Relaxed structures: Ti2Ni

Films of Ti2Ni were cut with (010) or (110) faces. Each has the bulk's composition, and bare surfaces. The in-plane lattice was held at the bulk's, and all atoms relaxed.

Ti2Ni (Cmcm), relaxed in r2SCAN:
{"group": "Cmcm", "cell": {"a": 4.932, "b": 8.609, "c": 8.313}, "sites": [["Ni", "8g", 0.2483, 0.4474, 0.75], ["Ti", "4a", 0, 0, 0], ["Ti", "4c", 0, 0.2164, 0.75], ["Ti", "8f", 0, 0.3306, 0.0699]]}

Ti2Ni (Cmcm), relaxed in PBEsol:
{"group": "Cmcm", "cell": {"a": 4.889, "b": 8.555, "c": 8.245}, "sites": [["Ni", "8g", 0.2477, 0.4448, 0.75], ["Ti", "4a", 0, 0, 0], ["Ti", "4c", 0, 0.2125, 0.75], ["Ti", "8f", 0, 0.3305, 0.0691]]}

The (010) surface of Ti2Ni (Cmcm), 8.6 Å film, relaxed in r2SCAN:
24
Lattice="8.3128 0 0 0 4.932 0 0 0 20.9133" pbc="T T F"
Ti 2.078 2.466 6.367
Ti 0.581 0 7.167
Ti 3.575 0 7.167
Ni 6.235 1.152 7.941
Ni 6.235 3.78 7.941
Ti 0.053 2.466 8.201
Ti 4.103 2.466 8.201
Ni 2.078 1.236 8.915
Ni 2.078 3.696 8.915
Ti 4.705 0 9.789
Ti 7.764 0 9.789
Ti 6.235 2.466 9.992
Ti 2.078 0 10.921
Ti 0.548 2.466 11.125
Ti 3.608 2.466 11.125
Ni 6.235 1.23 11.998
Ni 6.235 3.702 11.998
Ti 4.21 0 12.712
Ti 8.26 0 12.712
Ni 2.078 1.314 12.973
Ni 2.078 3.618 12.973
Ti 4.738 2.466 13.747
Ti 7.731 2.466 13.747
Ti 6.235 0 14.546

The (010) surface of Ti2Ni (Cmcm), 8.6 Å film, relaxed in PBEsol:
24
Lattice="8.2453 0 0 0 4.8892 0 0 0 20.9133" pbc="T T F"
Ti 2.061 2.445 6.422
Ti 0.572 0 7.19
Ti 3.551 0 7.19
Ni 6.184 1.148 7.921
Ni 6.184 3.741 7.921
Ti 0.05 2.445 8.215
Ti 4.073 2.445 8.215
Ni 2.061 1.226 8.94
Ni 2.061 3.664 8.94
Ti 4.662 0 9.793
Ti 7.706 0 9.793
Ti 6.184 2.445 9.978
Ti 2.061 0 10.935
Ti 0.539 2.445 11.12
Ti 3.583 2.445 11.12
Ni 6.184 1.219 11.973
Ni 6.184 3.67 11.973
Ti 4.172 0 12.698
Ti 8.196 0 12.698
Ni 2.061 1.297 12.992
Ni 2.061 3.593 12.992
Ti 4.694 2.445 13.723
Ti 7.674 2.445 13.723
Ti 6.184 0 14.491

The (110) surface of Ti2Ni (Cmcm), 8.5 Å film, relaxed in r2SCAN:
24
Lattice="8.3128 0 0 0 4.9607 0 0 0 20.0509" pbc="T T F"
Ni 6.235 2.849 6.636
Ti 4.802 0.144 6.693
Ti 7.667 0.144 6.693
Ti 2.078 1.145 6.726
Ni 2.078 3.951 7.385
Ti 0.056 2.643 7.902
Ti 4.1 2.643 7.902
Ni 6.235 1.488 8.706
Ti 6.235 4.1 8.865
Ti 0.578 0.154 9.225
Ti 3.579 0.154 9.225
Ni 2.078 2.231 9.194
Ti 4.734 2.439 10.826
Ti 7.735 2.439 10.826
Ni 6.235 0.362 10.857
Ti 2.078 3.453 11.186
Ni 2.078 1.105 11.345
Ti 4.213 4.911 12.149
Ti 8.257 4.911 12.149
Ni 6.235 3.602 12.666
Ti 6.235 1.448 13.325
Ti 0.645 2.449 13.358
Ti 3.511 2.449 13.358
Ni 2.078 4.705 13.415

The (110) surface of Ti2Ni (Cmcm), 8.5 Å film, relaxed in PBEsol:
24
Lattice="8.2453 0 0 0 4.9267 0 0 0 20.0509" pbc="T T F"
Ni 6.184 2.8 6.642
Ti 4.755 0.129 6.71
Ti 7.613 0.129 6.71
Ti 2.061 1.159 6.761
Ni 2.061 3.915 7.394
Ti 0.046 2.607 7.915
Ti 4.076 2.607 7.915
Ni 6.184 1.456 8.707
Ti 6.184 4.044 8.865
Ti 0.566 0.145 9.234
Ti 3.556 0.145 9.234
Ni 2.061 2.227 9.207
Ni 6.184 0.348 10.843
Ti 4.689 2.43 10.817
Ti 7.679 2.43 10.817
Ti 2.061 3.458 11.186
Ni 2.061 1.12 11.344
Ti 4.169 4.895 12.136
Ti 8.199 4.895 12.136
Ni 6.184 3.587 12.657
Ti 6.184 1.417 13.29
Ti 0.633 2.446 13.341
Ti 3.49 2.446 13.341
Ni 2.061 4.702 13.409
